Computed properties of Rb5NaS2Te (P4/mmm)

Rb5NaS2Te was modelled from Rb5NaO2Te (P4/mmm) by replacing O by S.

How was it computed?
The geometry is from HSE06 (our DFT code, 420 eV cutoff) under symmetry constraints. Values from r2SCAN (our DFT code), the machine-learned potential SevenNet-l3i5 and LAK (VASP) follow a separate relaxation.

Computing times, on virtual CPUs of a shared AMD EPYC server
Method | k-points | One run
HSE06 (our DFT code) | 5×5×3 | 71 s on 4 CPUs
r2SCAN (our DFT code) | 5×5×3 | 52 s on 1 CPU
LAK (VASP) | 5×5×3 | not given
TM (VASP) | 5×5×3 | not given
HISS (our DFT code) | 3×3×2 | 52 s on 2 CPUs
SevenNet-l3i5 | n/a | under 1 s on 1 CPU
One run is the wall time to compute the 9-atom cell from scratch, at fixed geometry with those k-points, plus any analysis of its bands, orbitals and charges, which differs between methods. Semilocal runs correct the energies, forces and stresses of HISS (our DFT code) for a coarse k-mesh, and a single run's time leaves them out.

Spin-orbit coupling is left out of the properties listed below, though the crystal holds Te. The formation energy's elemental references include the S8 molecule.

Where are the atoms?
data_Rb5NaS2Te
_symmetry_space_group_name_H-M 'P4/mmm'
_symmetry_Int_Tables_number 123
_cell_length_a 6.186
_cell_length_b 6.186
_cell_length_c 11.759
_cell_angle_alpha 90
_cell_angle_beta 90
_cell_angle_gamma 90
loop_
_atom_site_label
_atom_site_fract_x
_atom_site_fract_y
_atom_site_fract_z
S1 0 0 0.2802
Na1 0 0 0.5
Rb1 0 0 0
Rb2 0 0.5 0.2087
Te1 0.5 0.5 0

What is known of its stability?
At 0 K, HSE06 finds no imaginary vibration at the zone centre, though PBEsol in our DFT code finds a vibration that is very soft or unstable.

What does the calculation predict?
Property | HSE06 | r2SCAN | SevenNet-l3i5 | LAK
Band gap (eV) | 2.52 | 2.08 | n/a | 1.79
Formation energy (eV/atom) | −1.033 | −1.138 | −0.957 | −1.133
Volume per atom (Å³) | 50.00 | 49.92 | 50.04 | 50.00
Bulk modulus (GPa) | n/a | n/a | 14 | n/a
Harmonic-mean electron mass (m_e) | n/a | 0.399 | n/a | n/a
Shear modulus (GPa) | n/a | n/a | 5 | n/a

In HSE06 the gap is nearly direct. LDA in the program VASP disagrees on the volume per atom, giving 45.77 Å³.